Relaxed structures: Ca4BiAs

Hydrostatic pressure was applied to Ca4BiAs. The atoms and the lattice relaxed at each pressure.

Ca4BiAs (I4mm), relaxed in PBE (GPAW):
{"group": "I4mm", "cell": {"a": 4.731, "c": 16.493}, "sites": [["As", "2a", 0, 0, 0.3673], ["Bi", "2a", 0, 0, 0.6366], ["Ca", "2a", 0, 0, 0.1826], ["Ca", "2a", 0, 0, 0.8269], ["Ca", "4b", 0, 0.5, 0.4933]]}

Ca4BiAs (I4mm), at 0.5 GPa, relaxed in PBEsol (VASP):
{"group": "I4mm", "cell": {"a": 4.625, "c": 16.255}, "sites": [["As", "2a", 0, 0, 0.3673], ["Bi", "2a", 0, 0, 0.6365], ["Ca", "2a", 0, 0, 0.1827], ["Ca", "2a", 0, 0, 0.8266], ["Ca", "4b", 0, 0.5, 0.4935]]}

Ca4BiAs (I4mm), at 0.5 GPa, relaxed in PBE (CP2K):
{"group": "I4mm", "cell": {"a": 4.738, "c": 16.484}, "sites": [["As", "2a", 0, 0, 0.3675], ["Bi", "2a", 0, 0, 0.6365], ["Ca", "2a", 0, 0, 0.1828], ["Ca", "2a", 0, 0, 0.8273], ["Ca", "4b", 0, 0.5, 0.4929]]}

Ca4BiAs (I4mm), at 1 GPa, relaxed in PBEsol (VASP):
{"group": "I4mm", "cell": {"a": 4.603, "c": 16.208}, "sites": [["As", "2a", 0, 0, 0.3671], ["Bi", "2a", 0, 0, 0.6366], ["Ca", "2a", 0, 0, 0.1826], ["Ca", "2a", 0, 0, 0.8267], ["Ca", "4b", 0, 0.5, 0.4935]]}

Ca4BiAs (I4mm), at 1 GPa, relaxed in PBE (CP2K):
{"group": "I4mm", "cell": {"a": 4.713, "c": 16.431}, "sites": [["As", "2a", 0, 0, 0.3673], ["Bi", "2a", 0, 0, 0.6366], ["Ca", "2a", 0, 0, 0.1827], ["Ca", "2a", 0, 0, 0.8274], ["Ca", "4b", 0, 0.5, 0.493]]}

Ca4BiAs (I4mm), at 1.5 GPa, relaxed in PBEsol (VASP):
{"group": "I4mm", "cell": {"a": 4.581, "c": 16.164}, "sites": [["As", "2a", 0, 0, 0.3669], ["Bi", "2a", 0, 0, 0.6367], ["Ca", "2a", 0, 0, 0.1825], ["Ca", "2a", 0, 0, 0.8267], ["Ca", "4b", 0, 0.5, 0.4936]]}

Ca4BiAs (I4mm), at 1.5 GPa, relaxed in PBE (CP2K):
{"group": "I4mm", "cell": {"a": 4.689, "c": 16.381}, "sites": [["As", "2a", 0, 0, 0.3671], ["Bi", "2a", 0, 0, 0.6367], ["Ca", "2a", 0, 0, 0.1826], ["Ca", "2a", 0, 0, 0.8274], ["Ca", "4b", 0, 0.5, 0.4931]]}

Ca4BiAs (I4mm), at 2 GPa, relaxed in PBEsol (VASP):
{"group": "I4mm", "cell": {"a": 4.561, "c": 16.121}, "sites": [["As", "2a", 0, 0, 0.3667], ["Bi", "2a", 0, 0, 0.6369], ["Ca", "2a", 0, 0, 0.1825], ["Ca", "2a", 0, 0, 0.8268], ["Ca", "4b", 0, 0.5, 0.4936]]}

Ca4BiAs (I4mm), at 2 GPa, relaxed in PBE (GPAW):
{"group": "I4mm", "cell": {"a": 4.634, "c": 16.302}, "sites": [["As", "2a", 0, 0, 0.3666], ["Bi", "2a", 0, 0, 0.6369], ["Ca", "2a", 0, 0, 0.1824], ["Ca", "2a", 0, 0, 0.827], ["Ca", "4b", 0, 0.5, 0.4935]]}

Ca4BiAs (I4mm), at 2 GPa, relaxed in r2SCAN (VASP):
{"group": "I4mm", "cell": {"a": 4.622, "c": 16.234}, "sites": [["As", "2a", 0, 0, 0.3666], ["Bi", "2a", 0, 0, 0.637], ["Ca", "2a", 0, 0, 0.182], ["Ca", "2a", 0, 0, 0.8272], ["Ca", "4b", 0, 0.5, 0.4936]]}
